Relaxed structures: Ca2YAgSe4

One point defect at a time was put into Ca2YAgSe4: Ag-on-Ca antisite (site 1 of 2); Ca vacancy (site 2 of 2); Ag vacancy. The perfect cell has 32 atoms. Its lattice was held, and the atoms relaxed.

Ca2YAgSe4 (P2/m), relaxed in PBEsol:
{"group": "P2/m", "cell": {"a": 7.067, "b": 4.112, "c": 7.072, "beta": 109.92}, "sites": [["Ag", "1a", 0, 0, 0], ["Ca", "1e", 0.5, 0.5, 0], ["Ca", "1g", 0.5, 0, 0.5], ["Se", "2m", 0.2452, 0, 0.7425], ["Se", "2n", 0.2394, 0.5, 0.2488], ["Y", "1f", 0, 0.5, 0.5]]}

A neutral Ag-on-Ca antisite (site 1 of 2) in Ca2YAgSe4 (P2/m), 32-atom cell, relaxed in PBEsol:
{"group": "C2/m", "cell": {"a": 16.235, "b": 8.225, "c": 11.577, "beta": 90.05}, "sites": [["Ag", "2a", 0, 0, 0], ["Ag", "8j", 0.1315, 0.2493, 0.2453], ["Ca", "2b", 0, 0.5, 0], ["Ca", "4i", 0.2498, 0.5, 0.4984], ["Ca", "8j", 0.1189, 0.2461, 0.7547], ["Se", "4i", 0.0095, 0.5, 0.2553], ["Se", "4i", 0.0127, 0, 0.2525], ["Se", "4i", 0.2481, 0.5, 0.2454], ["Se", "4i", 0.2494, 0, 0.2494], ["Se", "8j", 0.1216, 0.25, 0.5054], ["Se", "8j", 0.1281, 0.2531, 0.9998], ["Y", "2c", 0, 0, 0.5], ["Y", "2d", 0, 0.5, 0.5], ["Y", "4i", 0.2457, 0, 0.0043]]}

A neutral Ag-on-Ca antisite (site 1 of 2) in Ca2YAgSe4 (P2/m), 32-atom cell, relaxed in r2SCAN:
{"group": "C2/m", "cell": {"a": 16.521, "b": 8.325, "c": 11.687, "beta": 90.09}, "sites": [["Ag", "2a", 0, 0, 0], ["Ag", "8j", 0.1279, 0.2484, 0.246], ["Ca", "2b", 0, 0.5, 0], ["Ca", "4i", 0.2499, 0.5, 0.4989], ["Ca", "8j", 0.1209, 0.2469, 0.7541], ["Se", "4i", 0.0054, 0.5, 0.2555], ["Se", "4i", 0.0076, 0, 0.2544], ["Se", "4i", 0.2493, 0.5, 0.2456], ["Se", "4i", 0.2496, 0, 0.2484], ["Se", "8j", 0.1214, 0.2503, 0.5044], ["Se", "8j", 0.1292, 0.2543, 0.9995], ["Y", "2c", 0, 0, 0.5], ["Y", "2d", 0, 0.5, 0.5], ["Y", "4i", 0.2459, 0, 0.0031]]}

A neutral Ca vacancy (site 2 of 2) in Ca2YAgSe4 (P2/m), 32-atom cell, relaxed in PBEsol:
31
Lattice="0 -8.2248 0 4.6633 -4.1124 6.6446 -9.4704 0 6.6582" pbc="T T T"
Ag 0.075 -8.219 0.194
Se 0.92 -5.988 1.494
Se 0.92 -2.227 1.494
Se -2.412 -8.219 1.766
Se -2.407 -4.107 1.774
Y -1.248 -6.194 3.394
Ca -4.742 -4.107 3.373
Ca 2.287 -4.107 3.353
Y -1.248 -2.02 3.394
Se 0.244 -8.219 4.708
Se -0.082 -4.107 4.968
Se -3.517 -6.175 5.061
Se -3.517 -2.039 5.061
Ag -1.971 -8.219 6.183
Ag 4.542 -8.219 6.484
Ca 1.11 -10.237 6.654
Ca -5.977 -6.22 6.708
Ca 1.11 -6.201 6.654
Ca -5.977 -1.995 6.708
Ag -2.475 -4.107 6.856
Se -1.34 -10.219 8.274
Se -1.34 -6.22 8.274
Se -4.828 -4.107 8.401
Se -5.008 -8.219 8.593
Y -3.626 -10.231 9.952
Y -3.626 -6.208 9.952
Ca -0.117 -4.107 9.961
Se -2.44 -8.219 11.594
Se -2.447 -4.107 11.55
Se -5.786 -10.465 11.858
Se -5.786 -5.974 11.858

A neutral Ag vacancy in Ca2YAgSe4 (P2/m), 32-atom cell, relaxed in PBEsol:
{"group": "C2/m", "cell": {"a": 16.235, "b": 8.225, "c": 11.577, "beta": 90.05}, "sites": [["Ag", "2b", 0, 0.5, 0], ["Ag", "4i", 0.2484, 0, 0.5022], ["Ca", "2c", 0, 0, 0.5], ["Ca", "2d", 0, 0.5, 0.5], ["Ca", "4i", 0.2477, 0, 0.0016], ["Ca", "8j", 0.1245, 0.2491, 0.2475], ["Se", "4i", 0.0029, 0.5, 0.7458], ["Se", "4i", 0.0037, 0, 0.7489], ["Se", "4i", 0.2465, 0, 0.7528], ["Se", "4i", 0.2472, 0.5, 0.7497], ["Se", "8j", 0.1219, 0.2595, 0.9953], ["Se", "8j", 0.1307, 0.2513, 0.5043], ["Y", "8j", 0.1244, 0.249, 0.7535]]}

A neutral Ag vacancy in Ca2YAgSe4 (P2/m), 32-atom cell, relaxed in r2SCAN:
{"group": "C2/m", "cell": {"a": 16.521, "b": 8.325, "c": 11.687, "beta": 90.09}, "sites": [["Ag", "2b", 0, 0.5, 0], ["Ag", "4i", 0.249, 0, 0.5008], ["Ca", "2c", 0, 0, 0.5], ["Ca", "2d", 0, 0.5, 0.5], ["Ca", "4i", 0.2475, 0, 0.0013], ["Ca", "8j", 0.1242, 0.2487, 0.2472], ["Se", "4i", 0.0034, 0.5, 0.746], ["Se", "4i", 0.0042, 0, 0.7485], ["Se", "4i", 0.2462, 0, 0.7525], ["Se", "4i", 0.2471, 0.5, 0.7503], ["Se", "8j", 0.1237, 0.2598, 0.995], ["Se", "8j", 0.1285, 0.251, 0.5043], ["Y", "8j", 0.1244, 0.2487, 0.7532]]}
